Relaxed structures: Al7As4Sb3

Biaxial strain was applied to Al7As4Sb3 in the (0001) plane. Positive strain is tensile. Indices refer to the conventional cell of the ordered crystal (R3m). On the cubic axes of the simpler crystal in which As and Sb aren't told apart, (0001) is of the type {111}. The atoms and the rest of the lattice relaxed, so that the only stress is the imposed one.

Al7As4Sb3 (R3m), -1.5% biaxial strain in the (0001) plane, relaxed in PBE (VASP):
{"group": "R3m", "cell": {"a": 4.142, "c": 72.768}, "sites": [["Al", "3a", 0, 0, 0.0033], ["Al", "3a", 0, 0, 0.1444], ["Al", "3a", 0, 0, 0.2855], ["Al", "3a", 0, 0, 0.4266], ["Al", "3a", 0, 0, 0.5677], ["Al", "3a", 0, 0, 0.715], ["Al", "3a", 0, 0, 0.8561], ["As", "3a", 0, 0, 0.3924], ["As", "3a", 0, 0, 0.5336], ["As", "3a", 0, 0, 0.6808], ["As", "3a", 0, 0, 0.8219], ["Sb", "3a", 0, 0, 0.1076], ["Sb", "3a", 0, 0, 0.2487], ["Sb", "3a", 0, 0, 0.9664]]}

Al7As4Sb3 (R3m), -3% biaxial strain in the (0001) plane, relaxed in PBE (VASP):
{"group": "R3m", "cell": {"a": 4.079, "c": 73.344}, "sites": [["Al", "3a", 0, 0, 0.0032], ["Al", "3a", 0, 0, 0.1443], ["Al", "3a", 0, 0, 0.2853], ["Al", "3a", 0, 0, 0.4264], ["Al", "3a", 0, 0, 0.5675], ["Al", "3a", 0, 0, 0.7149], ["Al", "3a", 0, 0, 0.856], ["As", "3a", 0, 0, 0.3926], ["As", "3a", 0, 0, 0.5337], ["As", "3a", 0, 0, 0.681], ["As", "3a", 0, 0, 0.8221], ["Sb", "3a", 0, 0, 0.1078], ["Sb", "3a", 0, 0, 0.2489], ["Sb", "3a", 0, 0, 0.9667]]}

Al7As4Sb3 (R3m), -4.5% biaxial strain in the (0001) plane, relaxed in PBE (VASP):
{"group": "R3m", "cell": {"a": 4.016, "c": 73.94}, "sites": [["Al", "3a", 0, 0, 0.003], ["Al", "3a", 0, 0, 0.1441], ["Al", "3a", 0, 0, 0.2851], ["Al", "3a", 0, 0, 0.4262], ["Al", "3a", 0, 0, 0.5673], ["Al", "3a", 0, 0, 0.7147], ["Al", "3a", 0, 0, 0.8558], ["As", "3a", 0, 0, 0.3927], ["As", "3a", 0, 0, 0.5338], ["As", "3a", 0, 0, 0.6811], ["As", "3a", 0, 0, 0.8222], ["Sb", "3a", 0, 0, 0.108], ["Sb", "3a", 0, 0, 0.2491], ["Sb", "3a", 0, 0, 0.9669]]}

Al7As4Sb3 (R3m), -4.5% biaxial strain in the (0001) plane, other dimensions held, relaxed in PBE (VASP):
{"group": "R3m", "cell": {"a": 4.016, "c": 72.217}, "sites": [["Al", "3a", 0, 0, 0.0033], ["Al", "3a", 0, 0, 0.1443], ["Al", "3a", 0, 0, 0.2852], ["Al", "3a", 0, 0, 0.4263], ["Al", "3a", 0, 0, 0.5673], ["Al", "3a", 0, 0, 0.7148], ["Al", "3a", 0, 0, 0.8559], ["As", "3a", 0, 0, 0.3925], ["As", "3a", 0, 0, 0.5336], ["As", "3a", 0, 0, 0.681], ["As", "3a", 0, 0, 0.822], ["Sb", "3a", 0, 0, 0.1079], ["Sb", "3a", 0, 0, 0.249], ["Sb", "3a", 0, 0, 0.9668]]}
